Relaxed structures: ZrCuGe2

In ZrCuGe2, every Ge atom was replaced by Si or Ga. Each began in the structure of ZrCuGe2, and the atoms and the lattice relaxed within its symmetry.

ZrCuGe2 (P4/nmm), relaxed in optB88-vdW (VASP):
{"group": "P4/nmm", "origin": 2, "cell": {"a": 3.818, "c": 9.216}, "sites": [["Cu", "2a", 0.25, 0.75, 0], ["Ge", "2b", 0.25, 0.75, 0.5], ["Ge", "2c", 0.25, 0.25, 0.1746], ["Zr", "2c", 0.25, 0.25, 0.7377]]}

ZrCuGe2 (P4/nmm), relaxed in mBEEF (VASP):
{"group": "P4/nmm", "origin": 2, "cell": {"a": 3.764, "c": 9.111}, "sites": [["Cu", "2a", 0.25, 0.75, 0], ["Ge", "2b", 0.25, 0.75, 0.5], ["Ge", "2c", 0.25, 0.25, 0.1737], ["Zr", "2c", 0.25, 0.25, 0.7378]]}

ZrCuGe2 (P4/nmm), relaxed in LDA (CP2K):
{"group": "P4/nmm", "origin": 2, "cell": {"a": 3.741, "c": 8.98}, "sites": [["Cu", "2a", 0.25, 0.75, 0], ["Ge", "2b", 0.25, 0.75, 0.5], ["Ge", "2c", 0.25, 0.25, 0.1734], ["Zr", "2c", 0.25, 0.25, 0.7385]]}

ZrCuSi2 (P4/nmm), relaxed in optB88-vdW (VASP):
{"group": "P4/nmm", "origin": 2, "cell": {"a": 3.717, "c": 9.128}, "sites": [["Cu", "2a", 0.25, 0.75, 0], ["Si", "2b", 0.25, 0.75, 0.5], ["Si", "2c", 0.25, 0.25, 0.17], ["Zr", "2c", 0.25, 0.25, 0.7344]]}

ZrCuSi2 (P4/nmm), relaxed in r2SCAN+rVV10 (our DFT code):
{"group": "P4/nmm", "origin": 2, "cell": {"a": 3.684, "c": 9.051}, "sites": [["Cu", "2a", 0.25, 0.75, 0], ["Si", "2b", 0.25, 0.75, 0.5], ["Si", "2c", 0.25, 0.25, 0.1666], ["Zr", "2c", 0.25, 0.25, 0.7356]]}

ZrCuSi2 (P4/nmm), relaxed in mBEEF (VASP):
{"group": "P4/nmm", "origin": 2, "cell": {"a": 3.671, "c": 9.059}, "sites": [["Cu", "2a", 0.25, 0.75, 0], ["Si", "2b", 0.25, 0.75, 0.5], ["Si", "2c", 0.25, 0.25, 0.1679], ["Zr", "2c", 0.25, 0.25, 0.7349]]}

ZrCuSi2 (P4/nmm), relaxed in HSE06 (our DFT code):
{"group": "P4/nmm", "origin": 2, "cell": {"a": 3.682, "c": 9.096}, "sites": [["Cu", "2a", 0.25, 0.75, 0], ["Si", "2b", 0.25, 0.75, 0.5], ["Si", "2c", 0.25, 0.25, 0.1703], ["Zr", "2c", 0.25, 0.25, 0.7343]]}

ZrCuGa2 (P4/nmm), relaxed in r2SCAN (our DFT code):
{"group": "P4/nmm", "origin": 2, "cell": {"a": 3.934, "c": 8.544}, "sites": [["Cu", "2a", 0.25, 0.75, 0], ["Ga", "2b", 0.25, 0.75, 0.5], ["Ga", "2c", 0.25, 0.25, 0.191], ["Zr", "2c", 0.25, 0.25, 0.7658]]}

ZrCuGa2 (P4/nmm), relaxed in optB88-vdW (VASP):
{"group": "P4/nmm", "origin": 2, "cell": {"a": 3.961, "c": 8.589}, "sites": [["Cu", "2a", 0.25, 0.75, 0], ["Ga", "2b", 0.25, 0.75, 0.5], ["Ga", "2c", 0.25, 0.25, 0.1948], ["Zr", "2c", 0.25, 0.25, 0.7655]]}

ZrCuGa2 (P4/nmm), relaxed in r2SCAN+rVV10 (our DFT code):
{"group": "P4/nmm", "origin": 2, "cell": {"a": 3.921, "c": 8.504}, "sites": [["Cu", "2a", 0.25, 0.75, 0], ["Ga", "2b", 0.25, 0.75, 0.5], ["Ga", "2c", 0.25, 0.25, 0.1918], ["Zr", "2c", 0.25, 0.25, 0.7658]]}

ZrCuGa2 (P4/nmm), relaxed in mBEEF (VASP):
{"group": "P4/nmm", "origin": 2, "cell": {"a": 3.927, "c": 8.479}, "sites": [["Cu", "2a", 0.25, 0.75, 0], ["Ga", "2b", 0.25, 0.75, 0.5], ["Ga", "2c", 0.25, 0.25, 0.1904], ["Zr", "2c", 0.25, 0.25, 0.7662]]}

ZrCuGa2 (P4/nmm), relaxed in HSE06 (our DFT code):
{"group": "P4/nmm", "origin": 2, "cell": {"a": 3.947, "c": 8.557}, "sites": [["Cu", "2a", 0.25, 0.75, 0], ["Ga", "2b", 0.25, 0.75, 0.5], ["Ga", "2c", 0.25, 0.25, 0.1963], ["Zr", "2c", 0.25, 0.25, 0.7658]]}

ZrCuGa2 (P4/nmm), relaxed in LDA (CP2K):
{"group": "P4/nmm", "origin": 2, "cell": {"a": 3.883, "c": 8.375}, "sites": [["Cu", "2a", 0.25, 0.75, 0], ["Ga", "2b", 0.25, 0.75, 0.5], ["Ga", "2c", 0.25, 0.25, 0.1935], ["Zr", "2c", 0.25, 0.25, 0.7657]]}

ZrCuSi2 (P4/nmm), held on the lattice of ZrCuGe2, relaxed in r2SCAN (our DFT code):
{"group": "P4/nmm", "origin": 2, "cell": {"a": 3.789, "c": 9.191}, "sites": [["Cu", "2a", 0.25, 0.75, 0], ["Si", "2b", 0.25, 0.75, 0.5], ["Si", "2c", 0.25, 0.25, 0.1625], ["Zr", "2c", 0.25, 0.25, 0.7358]]}

ZrCuSi2 (P4/nmm), held on the lattice of ZrCuGe2, relaxed in PBEsol (our DFT code):
{"group": "P4/nmm", "origin": 2, "cell": {"a": 3.771, "c": 9.051}, "sites": [["Cu", "2a", 0.25, 0.75, 0], ["Si", "2b", 0.25, 0.75, 0.5], ["Si", "2c", 0.25, 0.25, 0.1671], ["Zr", "2c", 0.25, 0.25, 0.7364]]}

ZrCuSi2 (P4/nmm), held on the lattice of ZrCuGe2, relaxed in optB88-vdW (VASP):
{"group": "P4/nmm", "origin": 2, "cell": {"a": 3.819, "c": 9.215}, "sites": [["Cu", "2a", 0.25, 0.75, 0], ["Si", "2b", 0.25, 0.75, 0.5], ["Si", "2c", 0.25, 0.25, 0.167], ["Zr", "2c", 0.25, 0.25, 0.735]]}

ZrCuSi2 (P4/nmm), held on the lattice of ZrCuGe2, relaxed in r2SCAN+rVV10 (our DFT code):
{"group": "P4/nmm", "origin": 2, "cell": {"a": 3.777, "c": 9.153}, "sites": [["Cu", "2a", 0.25, 0.75, 0], ["Si", "2b", 0.25, 0.75, 0.5], ["Si", "2c", 0.25, 0.25, 0.1631], ["Zr", "2c", 0.25, 0.25, 0.7362]]}

ZrCuSi2 (P4/nmm), held on the lattice of ZrCuGe2, relaxed in mBEEF (VASP):
{"group": "P4/nmm", "origin": 2, "cell": {"a": 3.765, "c": 9.104}, "sites": [["Cu", "2a", 0.25, 0.75, 0], ["Si", "2b", 0.25, 0.75, 0.5], ["Si", "2c", 0.25, 0.25, 0.1653], ["Zr", "2c", 0.25, 0.25, 0.7356]]}

ZrCuSi2 (P4/nmm), held on the lattice of ZrCuGe2, relaxed in HSE06 (our DFT code):
{"group": "P4/nmm", "origin": 2, "cell": {"a": 3.787, "c": 9.188}, "sites": [["Cu", "2a", 0.25, 0.75, 0], ["Si", "2b", 0.25, 0.75, 0.5], ["Si", "2c", 0.25, 0.25, 0.1672], ["Zr", "2c", 0.25, 0.25, 0.7347]]}

ZrCuSi2 (P4/nmm), held on the lattice of ZrCuGe2, relaxed in LDA (CP2K):
{"group": "P4/nmm", "origin": 2, "cell": {"a": 3.741, "c": 8.98}, "sites": [["Cu", "2a", 0.25, 0.75, 0], ["Si", "2b", 0.25, 0.75, 0.5], ["Si", "2c", 0.25, 0.25, 0.1669], ["Zr", "2c", 0.25, 0.25, 0.7364]]}
